Relaxed structures: Mg2La

In Mg2La, every Mg atom was replaced by Sc or Zn. Each began in the structure of Mg2La, and the atoms and the lattice relaxed within its symmetry.

Mg2La (Fd-3m), relaxed in PBE (VASP):
{"group": "Fd-3m", "origin": 2, "cell": {"a": 8.779}, "sites": [["La", "8b", 0.125, 0.125, 0.625], ["Mg", "16c", 0, 0, 0]]}

Mg2La (Fd-3m), relaxed in AM05 (Quantum ESPRESSO):
{"group": "Fd-3m", "origin": 2, "cell": {"a": 8.709}, "sites": [["La", "8b", 0.125, 0.125, 0.625], ["Mg", "16c", 0, 0, 0]]}

Sc2La (Fd-3m), unstable to distortion according to a learned potential, relaxed in AM05 (Quantum ESPRESSO):
{"group": "Fd-3m", "origin": 2, "cell": {"a": 8.896}, "sites": [["La", "8b", 0.125, 0.125, 0.625], ["Sc", "16c", 0, 0, 0]]}

Zn2La (Fd-3m), relaxed in PBE (VASP):
{"group": "Fd-3m", "origin": 2, "cell": {"a": 8.003}, "sites": [["La", "8b", 0.125, 0.125, 0.625], ["Zn", "16c", 0, 0, 0]]}
